Relaxed structures: Bi3SbTe6

Sheets with different numbers of (001) layers were taken from layered Bi3SbTe6, stacked as in the bulk. Indices refer to the conventional cell of the ordered crystal (Pm). On the hexagonal axes of the simpler crystal in which Sb and Bi aren't told apart, (001) is of the type {0001}. Each sheet stands free in vacuum, and its atoms and in-plane lattice relaxed.

Bi3SbTe6 (Pm), relaxed in PBE+D3(BJ) (GPAW):
{"group": "Pm", "cell": {"a": 7.535, "b": 4.344, "c": 10.459, "beta": 103.51}, "sites": [["Bi", "1a", 0.3991, 0, 0.2018], ["Bi", "1a", 0.6033, 0, 0.8037], ["Bi", "1b", 0.8966, 0.5, 0.1926], ["Sb", "1b", 0.0991, 0.5, 0.8004], ["Te", "1a", 0.003, 0, 0.9948], ["Te", "1a", 0.2075, 0, 0.6364], ["Te", "1a", 0.7882, 0, 0.3664], ["Te", "1b", 0.2851, 0.5, 0.3718], ["Te", "1b", 0.4957, 0.5, 0.9988], ["Te", "1b", 0.7225, 0.5, 0.6334]]}
